Relaxed structures: IrRh4

In IrRh4, one Rh atom in 28 (next to 3 Ir and 9 Rh) was replaced by Co, Pd or Ag. All runs used one cell of 35 atoms, in which the atoms and the lattice relaxed.

IrRh4 (R-3m), relaxed in HSEsol:
{"group": "R-3m", "cell": {"a": 2.66, "c": 32.537}, "sites": [["Ir", "3a", 0, 0, 0], ["Rh", "6c", 0, 0, 0.1999], ["Rh", "6c", 0, 0, 0.4001]]}

Co substituting for Rh (next to 3 Ir and 9 Rh) in IrRh4 (R-3m), 1 in 28, spin-polarized, relaxed in r2SCAN:
{"group": "R3", "cell": {"a": 7.118, "c": 32.929}, "sites": [["Co", "3a", 0, 0, 0.0288], ["Ir", "3a", 0, 0, 0.4284], ["Ir", "9b", 0.048, 0.237, 0.0948], ["Ir", "9b", 0.1428, 0.7141, 0.4283], ["Rh", "3a", 0, 0, 0.2288], ["Rh", "3a", 0, 0, 0.6286], ["Rh", "3a", 0, 0, 0.8285], ["Rh", "9b", 0.0475, 0.2379, 0.4953], ["Rh", "9b", 0.0477, 0.2381, 0.2953], ["Rh", "9b", 0.0478, 0.2378, 0.8955], ["Rh", "9b", 0.0495, 0.2419, 0.6951], ["Rh", "9b", 0.1407, 0.7158, 0.0285], ["Rh", "9b", 0.1428, 0.714, 0.2286], ["Rh", "9b", 0.1433, 0.7143, 0.8285], ["Rh", "9b", 0.1444, 0.7146, 0.629]]}

Co substituting for Rh (next to 3 Ir and 9 Rh) in IrRh4 (R-3m), 1 in 28, spin-polarized, relaxed in PBEsol:
{"group": "R3", "cell": {"a": 7.08, "c": 32.751}, "sites": [["Co", "3a", 0, 0, 0.3148], ["Ir", "3a", 0, 0, 0.7142], ["Ir", "9b", 0.0476, 0.2365, 0.3803], ["Ir", "9b", 0.143, 0.7145, 0.7141], ["Rh", "3a", 0, 0, 0.1143], ["Rh", "3a", 0, 0, 0.5144], ["Rh", "3a", 0, 0, 0.9142], ["Rh", "9b", 0.0469, 0.2379, 0.781], ["Rh", "9b", 0.0476, 0.2379, 0.1812], ["Rh", "9b", 0.0479, 0.2382, 0.5809], ["Rh", "9b", 0.0502, 0.2411, 0.9808], ["Rh", "9b", 0.1423, 0.7135, 0.5145], ["Rh", "9b", 0.1423, 0.7167, 0.3142], ["Rh", "9b", 0.143, 0.7143, 0.1143], ["Rh", "9b", 0.1446, 0.7143, 0.9148]]}

Pd substituting for Rh (next to 3 Ir and 9 Rh) in IrRh4 (R-3m), 1 in 28, relaxed in r2SCAN:
{"group": "R3", "cell": {"a": 7.131, "c": 33.016}, "sites": [["Ir", "3a", 0, 0, 0.1427], ["Ir", "9b", 0.0468, 0.8088, 0.8097], ["Ir", "9b", 0.1419, 0.4273, 0.1422], ["Pd", "3a", 0, 0, 0.5432], ["Rh", "3a", 0, 0, 0.3427], ["Rh", "3a", 0, 0, 0.7429], ["Rh", "3a", 0, 0, 0.9431], ["Rh", "9b", 0.0468, 0.8116, 0.2095], ["Rh", "9b", 0.0469, 0.8089, 0.0095], ["Rh", "9b", 0.0476, 0.8094, 0.4094], ["Rh", "9b", 0.0481, 0.8081, 0.6102], ["Rh", "9b", 0.1421, 0.4287, 0.9429], ["Rh", "9b", 0.1422, 0.4285, 0.7428], ["Rh", "9b", 0.1428, 0.4285, 0.3428], ["Rh", "9b", 0.145, 0.4313, 0.5429]]}

Pd substituting for Rh (next to 3 Ir and 9 Rh) in IrRh4 (R-3m), 1 in 28, relaxed in PBEsol:
{"group": "R3", "cell": {"a": 7.096, "c": 32.848}, "sites": [["Ir", "3a", 0, 0, 0.7144], ["Ir", "9b", 0.0479, 0.2393, 0.3816], ["Ir", "9b", 0.1422, 0.7136, 0.7142], ["Pd", "3a", 0, 0, 0.3139], ["Rh", "3a", 0, 0, 0.1143], ["Rh", "3a", 0, 0, 0.5145], ["Rh", "3a", 0, 0, 0.914], ["Rh", "9b", 0.0469, 0.2355, 0.9808], ["Rh", "9b", 0.0469, 0.238, 0.5809], ["Rh", "9b", 0.0471, 0.2381, 0.7811], ["Rh", "9b", 0.0476, 0.2381, 0.181], ["Rh", "9b", 0.1415, 0.7147, 0.9136], ["Rh", "9b", 0.1424, 0.7138, 0.5144], ["Rh", "9b", 0.1427, 0.7143, 0.1144], ["Rh", "9b", 0.1448, 0.7135, 0.3143]]}

Ag substituting for Rh (next to 3 Ir and 9 Rh) in IrRh4 (R-3m), 1 in 28, relaxed in r2SCAN:
{"group": "R3", "cell": {"a": 7.14, "c": 33.064}, "sites": [["Ag", "3a", 0, 0, 0.4562], ["Ir", "3a", 0, 0, 0.8573], ["Ir", "9b", 0.0486, 0.241, 0.5252], ["Ir", "9b", 0.1415, 0.7126, 0.8569], ["Rh", "3a", 0, 0, 0.0569], ["Rh", "3a", 0, 0, 0.2571], ["Rh", "3a", 0, 0, 0.6574], ["Rh", "9b", 0.0454, 0.2336, 0.1238], ["Rh", "9b", 0.0458, 0.2378, 0.7239], ["Rh", "9b", 0.0475, 0.238, 0.9241], ["Rh", "9b", 0.0476, 0.2379, 0.3238], ["Rh", "9b", 0.1395, 0.7155, 0.0557], ["Rh", "9b", 0.1427, 0.7139, 0.657], ["Rh", "9b", 0.1429, 0.7144, 0.2573], ["Rh", "9b", 0.1449, 0.7116, 0.4573]]}

Ag substituting for Rh (next to 3 Ir and 9 Rh) in IrRh4 (R-3m), 1 in 28, relaxed in PBEsol:
{"group": "R3", "cell": {"a": 7.105, "c": 32.892}, "sites": [["Ag", "3a", 0, 0, 0.4563], ["Ir", "3a", 0, 0, 0.8573], ["Ir", "9b", 0.0484, 0.2408, 0.5251], ["Ir", "9b", 0.1417, 0.7129, 0.857], ["Rh", "3a", 0, 0, 0.0569], ["Rh", "3a", 0, 0, 0.2571], ["Rh", "3a", 0, 0, 0.6574], ["Rh", "9b", 0.0454, 0.2337, 0.1237], ["Rh", "9b", 0.0462, 0.2379, 0.7238], ["Rh", "9b", 0.0475, 0.238, 0.9241], ["Rh", "9b", 0.0476, 0.2379, 0.3238], ["Rh", "9b", 0.1398, 0.7154, 0.0558], ["Rh", "9b", 0.1427, 0.714, 0.6571], ["Rh", "9b", 0.1429, 0.7143, 0.2574], ["Rh", "9b", 0.1449, 0.7117, 0.4572]]}

Ag substituting for Rh (next to 3 Ir and 9 Rh) in IrRh4 (R-3m), 1 in 28, relaxed in HSE06:
{"group": "R3", "cell": {"a": 7.104, "c": 32.873}, "sites": [["Ag", "3a", 0, 0, 0.0277], ["Ir", "3a", 0, 0, 0.4289], ["Ir", "9b", 0.0489, 0.2417, 0.0969], ["Ir", "9b", 0.1415, 0.7123, 0.4282], ["Rh", "3a", 0, 0, 0.2287], ["Rh", "3a", 0, 0, 0.6283], ["Rh", "3a", 0, 0, 0.8284], ["Rh", "9b", 0.0451, 0.2373, 0.2955], ["Rh", "9b", 0.046, 0.2338, 0.6952], ["Rh", "9b", 0.0464, 0.2381, 0.4956], ["Rh", "9b", 0.0476, 0.2382, 0.8953], ["Rh", "9b", 0.1392, 0.716, 0.627], ["Rh", "9b", 0.1418, 0.7129, 0.2283], ["Rh", "9b", 0.1427, 0.7146, 0.8287], ["Rh", "9b", 0.1449, 0.7114, 0.0287]]}

Ag substituting for Rh (next to 3 Ir and 9 Rh) in IrRh4 (R-3m), 1 in 28, relaxed in HSEsol:
{"group": "R3", "cell": {"a": 7.052, "c": 32.623}, "sites": [["Ag", "3a", 0, 0, 0.4563], ["Ir", "3a", 0, 0, 0.8575], ["Ir", "9b", 0.0488, 0.2414, 0.5254], ["Ir", "9b", 0.1416, 0.7125, 0.8568], ["Rh", "3a", 0, 0, 0.0568], ["Rh", "3a", 0, 0, 0.2571], ["Rh", "3a", 0, 0, 0.6574], ["Rh", "9b", 0.0454, 0.2374, 0.724], ["Rh", "9b", 0.046, 0.2339, 0.1237], ["Rh", "9b", 0.0464, 0.2381, 0.9242], ["Rh", "9b", 0.0476, 0.2382, 0.3239], ["Rh", "9b", 0.1394, 0.7159, 0.0556], ["Rh", "9b", 0.1418, 0.7129, 0.6569], ["Rh", "9b", 0.1427, 0.7145, 0.2573], ["Rh", "9b", 0.145, 0.7117, 0.4572]]}
